Computed properties of MgPb2Sn2S5 (R3m)

The starting structure is that of PbS (Fm-3m), with 2/5 of the Pb replaced by Sn and 1/5 of the Pb replaced by Mg in one ordered arrangement.

Method
The geometry is from HSE06 (our DFT code, 420 eV cutoff) under symmetry constraints. Single-point runs followed with r2SCAN+SOC (our DFT code). Values from r2SCAN (our DFT code) and the machine-learned potential MACE-MPA-0 follow a separate relaxation.

Computing times, on virtual CPUs of a shared AMD EPYC server
Method | k-points | One run
HSE06 (our DFT code) | 9×9×9 | 1.9 min on 16 CPUs
HSE06 (VASP) | 4×4×4 | not given
r2SCAN (our DFT code) | 9×9×9 | 1.8 min on 2 CPUs
mBEEF (VASP) | 9×9×9 | not given
r2SCAN+SOC (our DFT code) | 9×9×9 | 3.2 min on 4 CPUs
MACE-MPA-0 | n/a | under 1 s on 1 CPU
One run is the wall time to compute the 10-atom cell from scratch, at fixed geometry with those k-points, plus any analysis of its bands, orbitals and charges, which differs between methods. Semilocal runs correct the energies, forces and stresses of HSE06 (VASP) for a coarse k-mesh, and a single run's time leaves them out.

The formation energy's elemental references include the S8 molecule. The density of states is a broadened average over interpolated bands, and can be 20% or more from the value at the Fermi level itself.

Properties
Property | Method and value
Band gap (eV) | HSE06 gives 0.32, r2SCAN gives 0.13, r2SCAN+SOC gives 0.00
Formation energy (eV/atom) | HSE06 gives −0.640, r2SCAN gives −0.732, MACE-MPA-0 gives −0.621
Volume per atom (Å³) | HSE06 gives 24.00, r2SCAN gives 24.06, MACE-MPA-0 gives 24.50
Bulk modulus (GPa) | MACE-MPA-0 gives 55
Density of states at E_F (states/eV per atom) | r2SCAN+SOC gives 0.02
Highest phonon at Γ (cm⁻¹) | MACE-MPA-0 gives 266

In HSE06 the gap is indirect; the valence edge is mainly S p and Sn s; the conduction edge is mainly Pb p, Sn p and S s.

Stability
At 0 K, PBEsol in our DFT code finds no imaginary vibration at the zone centre.

Structure
The crystal is trigonal, R3m (No. 160, hexagonal axes), with a = 4.064 Å, c = 50.342 Å. Its sites are Mg 3a (0, 0, 0.8003); S 3a (0, 0, 0.7016), 3a (0, 0, 0.1072), 3a (0, 0, 0.4949), 3a (0, 0, 0.8963), 3a (0, 0, 0.3012); Sn 3a (0, 0, 0.0009), 3a (0, 0, 0.1958); Pb 3a (0, 0, 0.4035), 3a (0, 0, 0.5983).